Relaxed structures from a DFT study of Ge (Fd-3m) with N on 1.85% of the Ge sites (8.1×10²⁰ cm⁻³); periodic array of neutral dopants, at the undoped r2SCAN lattice

They can include metastable forms, forms that only their symmetry keeps from distorting, and reference structures, such as a clean host or a free molecule. Many lattices were held, and may come from another functional.

A doped cell (Ge53N), relaxed in r2SCAN on the undoped crystal's lattice:
{"group": "F-43m", "cell": {"a": 17.029}, "sites": [["Ge", "4a", 0, 0, 0], ["Ge", "16e", 0.0832, 0.0832, 0.9168], ["Ge", "16e", 0.0833, 0.0833, 0.5833], ["Ge", "16e", 0.1667, 0.1667, 0.6667], ["Ge", "16e", 0.1766, 0.1766, 0.3234], ["Ge", "24f", 0, 0, 0.3336], ["Ge", "24g", 0.0832, 0.25, 0.75], ["Ge", "48h", 0, 0.1665, 0.8335], ["Ge", "48h", 0.0859, 0.0859, 0.2495], ["N", "4c", 0.25, 0.25, 0.25]]}
